Zr5TiCr4Ga6 (Amm2)

The starting structure is that of Zr5Ti5Pb6 (Amm2), with the Ti on one of its sites replaced by Cr, and Pb replaced by Ga.

VASP relaxed the atoms and the lattice in PBE, with PBE PAW potentials (Ti_pv, Cr_pv, Ga_d, Zr_sv), a 520 eV cutoff, Gaussian smearing of 0.1 eV and 5×4×4 k-points along the computed cell's own vectors. The spins are collinear and spin–orbit coupling is left out, so no moment has an orbital part. An atom's moment is the part within a sphere round it, so the atoms' moments needn't add up to the cell's. In a test, such moments on V to Ni lay typically 0.2 to 0.4 μB from measured ordered moments. In a test, a search of spin orders like the one below ended with antiparallel spins for three in four known antiferromagnets, and with parallel ones for seven in eight ferromagnets.

Computing times, on virtual CPUs of a shared Intel Xeon server
Method | k-points | Work | Runs | Total CPU time
PBE (VASP) | 5×4×4 | 1 cell of 16 atoms, relaxed | 8 | 5.7 h
A total includes any relaxation, mostly from another method's geometry, and further runs for band edges, spin states, other properties or references, whose cells and meshes can differ.

The PBE formation energy is against the pure elements, each relaxed by the same method, and has no fitted corrections. In a test on known compounds, such values lay typically 0.05 eV per atom from measured enthalpies, and over 0.18 in one case of ten. It doesn't show whether the crystal is stable against other compounds.

The crystal is orthorhombic (Amm2). Its 16-atom cell in extended XYZ format, in Å:
16
Lattice="5.1786 0 0 0 6.6984 3.9287 0 -6.6984 3.9287" pbc="T T T"
Ti 2.589 0 1.99
Cr 1.301 2.244 3.939
Cr 1.301 -2.244 3.939
Cr 3.877 -2.244 3.939
Cr 3.877 2.244 3.939
Ga 2.589 0 4.635
Ga 2.589 -2.654 1.622
Ga 2.589 2.654 1.622
Ga 0 0 3.148
Ga 0 -3.966 2.331
Ga 0 3.966 2.331
Zr 2.589 -5.068 2.979
Zr 2.589 5.068 2.979
Zr 0 0 5.873
Zr 0 5.089 4.864
Zr 0 -5.089 4.864

Spin moments in μB, in the same order of atoms:
PBE: 0.00 1.98 −1.98 1.98 −1.98 0.00 0.00 0.00 0.00 0.00 0.00 0.00 0.00 0.00 0.00 0.00

Property | Method and value
Net spin moment of the 16-atom cell | PBE gives 0.00 μB
Formation energy | PBE gives −0.297 eV/atom
Volume | PBE gives 17.03 Å³ per atom

In PBE the state given has antiparallel spins that cancel, and no gap or one of under 0.1 eV. Its spins started with sizes of 3 μB on Cr. The crystal was first relaxed from a start with parallel spins, and two other patterns of signs were then tried at that geometry. The lower lay 8 meV per atom of Cr below the first state, so it was relaxed in its turn and is the one given. The first had no atom with a moment of 0.1 μB or more, with a net moment of 0.00 μB for this cell. So small a difference leaves the true order open. The relaxation kept the symmetry of the atoms and their starting spins. Any distortions of under 0.02 Å were then averaged out.